Orthorhombic Pb2Sn2SeTe3 from first principles

The starting structure is that of PbSnTe2 (P4/mmm), with 1/4 of the Te replaced by Se in one ordered arrangement.

Method
Structure relaxed by r2SCAN in our DFT code. Relaxed separately: PBEsol (our DFT code) and the machine-learned potential MACE-MPA-0.

Computing times, on virtual CPUs of a shared Intel Xeon (Granite Rapids) server
Method | k-points | One run
r2SCAN (our DFT code) | 8×6×4 | 3.9 min on 2 CPUs
r2SCAN (VASP) | 8×6×4 | not given
PBEsol (our DFT code) | 8×6×4 | 3.2 min on 1 CPU
HSE03 (our DFT code) | 5×3×2 | 2.8 min on 4 CPUs
MACE-MPA-0 | n/a | under 1 s on 1 CPU
One run is the wall time to compute the 8-atom cell from scratch, at fixed geometry with those k-points, plus any analysis of its bands, orbitals and charges, which differs between methods.

A machine-learned potential finds that this structure, once disturbed, distorts and gains at least 8 meV per atom.

Properties
Property | r2SCAN | PBEsol | MACE-MPA-0
Formation energy (eV/atom) | −0.411 | −0.359 | −0.393
Volume per atom (Å³) | 32.31 | 31.06 | 32.86
Bulk modulus (GPa) | n/a | n/a | 39

It has no band gap in r2SCAN.

Stability
At 0 K, MACE-MPA-0 finds it unstable, with imaginary vibration at the zone centre (down to 86i cm⁻¹).

Structure
data_Pb2Sn2SeTe3
_symmetry_space_group_name_H-M 'Pmmm'
_symmetry_Int_Tables_number 47
_cell_length_a 4.495
_cell_length_b 6.391
_cell_length_c 8.998
_cell_angle_alpha 90
_cell_angle_beta 90
_cell_angle_gamma 90
loop_
_atom_site_label
_atom_site_fract_x
_atom_site_fract_y
_atom_site_fract_z
Se1 0.5 0 0.5
Sn1 0.5 0.5 0.5
Sn2 0.5 0.5 0
Te1 0 0.5 0.2503
Te2 0.5 0 0
Pb1 0 0 0.2634